NiIn2Bi2 (Ccc2)

NiIn2Bi2 was built from CuIn2Bi2 (Cc; itself made from AuSn4 by substitution) by replacing Cu by Ni.

We optimised the atoms and lattice with plane-wave r2SCAN in VASP, keeping the symmetry. For comparison we relaxed it with PBEsol (VASP) and the machine-learned potential MACE-MPA-0.

Computing times, on virtual CPUs of a shared Intel Xeon server
Method | k-points | One run
r2SCAN (VASP) | 5×5×5 | 4.1 min on 8 CPUs
PBEsol (VASP) | 5×5×5 | 3.2 min on 2 CPUs
LAK (VASP) | 5×5×5 | 18 min on 2 CPUs
HSE06 (VASP) | 3×3×3 | 30 min on 16 CPUs
MACE-MPA-0 | n/a | under 1 s on 1 CPU
One run is the wall time to compute the 10-atom cell from scratch, at fixed geometry with those k-points, plus any analysis of its bands, orbitals and charges, which differs between methods.

The properties listed below are for a state with no moment on Ni.

Property | Method and value
Formation energy (eV/atom) | r2SCAN gives 0.002, PBEsol gives −0.033, MACE-MPA-0 gives −0.016
Volume per atom (Å³) | r2SCAN gives 25.03, PBEsol gives 24.04, MACE-MPA-0 gives 25.31
Bulk modulus (GPa) | MACE-MPA-0 gives 46
Shear modulus (GPa) | MACE-MPA-0 gives 14
Debye temperature from elasticity (K) | MACE-MPA-0 gives 141
Highest TO phonon at Γ (cm⁻¹) | MACE-MPA-0 gives 140

It has no band gap in r2SCAN.

At 0 K, local-orbital AM05 in the program SIESTA finds no imaginary vibration at the zone centre.

The crystal is orthorhombic (Ccc2). Its primitive cell in extended XYZ format, in Å:
10
Lattice="6.1056 -3.1593 0 6.1056 3.1593 0 0 0 6.4869" pbc="T T T"
Ni 9.06 1.58 0.012
Ni 9.06 -1.58 3.255
In 4.542 0.371 5.255
In 4.542 -0.371 2.012
In 7.473 0.371 2.012
In 7.473 -0.371 5.255
Bi 10.497 -0.35 1.226
Bi 10.497 0.35 4.469
Bi 1.517 -0.35 4.469
Bi 1.517 0.35 1.226